Relaxed structures: InP

A uniaxial stress strained InP along [110]. Positive strain is tensile. The atoms and the rest of the lattice relaxed, so that the only stress is the imposed one.

InP (F-43m), -1% uniaxial strain along [110], relaxed in PBE (VASP):
{"group": "Imm2", "cell": {"a": 4.171, "b": 4.214, "c": 5.989}, "sites": [["In", "2a", 0, 0, 0.0008], ["P", "2b", 0, 0.5, 0.2492]]}

InP (F-43m), -2% uniaxial strain along [110], relaxed in PBE (VASP):
{"group": "Imm2", "cell": {"a": 4.129, "b": 4.215, "c": 6.02}, "sites": [["In", "2a", 0, 0, 0.0016], ["P", "2b", 0, 0.5, 0.2484]]}

InP (F-43m), -3% uniaxial strain along [110], relaxed in PBE (VASP):
{"group": "Imm2", "cell": {"a": 4.087, "b": 4.215, "c": 6.05}, "sites": [["In", "2a", 0, 0, 0.9975], ["P", "2b", 0, 0.5, 0.7525]]}

InP (F-43m), -3% uniaxial strain along [110], other dimensions held, relaxed in PBE (VASP):
{"group": "Imm2", "cell": {"a": 4.087, "b": 4.213, "c": 5.959}, "sites": [["In", "2a", 0, 0, 0.9974], ["P", "2b", 0, 0.5, 0.7526]]}
